Computed properties of Sb6S4Te5 (C2/m)

The starting structure is that of Sb2Te3 (R-3m), with 4/9 of the Te replaced by S in one ordered arrangement.

How was it computed?
Structure relaxed by HSE06+D3 in the program VASP. Relaxed separately: r2SCAN+D3(BJ) (our DFT code) and the machine-learned potential PET-MAD-S 1.6+D3(BJ).

Computing times, on virtual CPUs of a shared AMD EPYC server
Method | k-points | One run
HSE06+D3 (VASP) | 4×2×4 | not given
r2SCAN+D3(BJ) (our DFT code) | 6×3×6 | 98 s on 2 CPUs
MS-B86bl (VASP) | 6×3×6 | not given
r2SCAN (VASP) | 6×3×6 | not given
HISS+SOC (our DFT code) | 3×2×3 | 2.5 min on 8 CPUs
PET-MAD-S 1.6+D3(BJ) | n/a | under 1 s on 1 CPU
One run is the wall time to compute the 15-atom cell from scratch, at fixed geometry with those k-points, plus any analysis of its bands, orbitals and charges, which differs between methods. Semilocal runs correct the energies, forces and stresses of HSE06+D3 (VASP) for a coarse k-mesh, and a single run's time leaves them out.

Spin-orbit coupling is left out of the properties listed below, though the crystal holds Sb and Te. The formation energy's elemental references include the S8 molecule. HSE06+D3 (VASP): In tests on layered crystals, this functional mostly had a layer's own lattice within 1%, but put the layers 2 to 3% too far apart. The HSE06+D3 k-mesh is coarse, which can put its gap about 0.05 eV off.

Where are the atoms?
The crystal is monoclinic (C2/m). Its primitive cell in extended XYZ format, in Å:
15
Lattice="0 4.0935 0 -2.2943 0 10.0295 10.584 -2.0468 0.066" pbc="T T T"
S 0.087 2.047 6.743
S 4.698 2.047 3.41
S 3.592 0 6.685
S 8.203 0 3.352
Sb 2.446 2.047 2.211
Sb 2.401 2.047 8.061
Sb 9.363 2.047 2.061
Sb -1.073 0 8.035
Sb 5.889 0 2.034
Sb 5.843 0 7.884
Te 7.039 2.047 0.079
Te 7.101 2.047 6.222
Te 1.189 0 3.873
Te 1.251 0 10.016
Te 0 2.047 0

What does the calculation predict?
Method | Band gap (eV) | Formation energy (eV/atom) | Volume per atom (Å³) | Bulk modulus (GPa)
HSE06+D3 | 0.75 | n/a | 29.01 | n/a
r2SCAN+D3(BJ) | 0.50 | −0.169 | 29.02 | n/a
PET-MAD-S 1.6+D3(BJ) | n/a | −0.180 | 28.98 | 31

In HSE06+D3 the conduction edge is mainly Sb p.

What is known of its stability?
At 0 K, PET-MAD-S 1.6+D3(BJ) finds it unstable, with imaginary vibration in a supercell of 60 atoms (down to 61i cm⁻¹).